Computed properties of V3WCo2Ge3 (Amm2)

This crystal was modelled from Ti3WCo2Ge3 (Amm2; itself made from TiCoGe by substitution) by replacing Ti by V.

How was it computed?
We optimised the atoms and lattice with plane-wave PBEsol in our DFT code, keeping the symmetry. For comparison we relaxed it with the hybrid HSE06 (our DFT code), the machine-learned potential SevenNet-l3i5 and r2SCAN (VASP).

Computing times, on virtual CPUs of a shared AMD EPYC server
Method | k-points | One run
PBEsol (our DFT code) | 10×6×6 | 58 s on 1 CPU
HLE17 (VASP) | 10×6×6 | not given
r2SCAN (VASP) | 10×6×6 | not given
HSE06 (our DFT code) | 10×6×6 | 2.3 min on 8 CPUs
HISS (our DFT code) | 10×6×6 | 83 s on 8 CPUs
SevenNet-l3i5 | n/a | under 1 s on 1 CPU
One run is the wall time to compute the 9-atom cell from scratch, at fixed geometry with those k-points, plus any analysis of its bands, orbitals and charges, which differs between methods.

A machine-learned potential finds that this structure, once disturbed, distorts and gains at least 20 meV per atom. The properties listed below are for a state with no moment on Co. HSE06 tends to make a metal's bands too wide and its moments too large, so a GGA is often nearer to measurement. The density of states is a broadened average over interpolated bands, and can be 20% or more from the value at the Fermi level itself.

Where are the atoms?
The crystal is orthorhombic (Amm2). Its primitive cell in POSCAR format:
V3WCo2Ge3
1.0
3.2166 0 0
0 5.7142 3.2249
0 -5.7142 3.2249
V Co Ge W
3 2 3 1
Direct
0.5 0.571 0.571
0.5 0.3958 0.0161
0.5 0.0161 0.3958
0 0.7426 0.0297
0 0.0297 0.7426
0 0.3547 0.6932
0 0.6932 0.3547
0.5 0.9479 0.9479
0 0.2491 0.2491

What does the calculation predict?
Property | PBEsol | HSE06 | SevenNet-l3i5 | r2SCAN
Formation energy (eV/atom) | −0.265 | −0.118 | −0.266 | −0.180
Volume per atom (Å³) | 13.17 | 13.18 | 13.72 | 13.37
Bulk modulus (GPa) | n/a | n/a | 195 | n/a
Density of states at E_F (states/eV per atom) | 0.90 | 0.43 | n/a | 0.78

It has no band gap in PBEsol, and the states at the Fermi level are mainly V d and Co d. It has none in HSE06 or HISS either.

What is known of its stability?
At 0 K, SevenNet-l3i5 finds it unstable, with imaginary vibration in a supercell of 72 atoms (down to 69i cm⁻¹).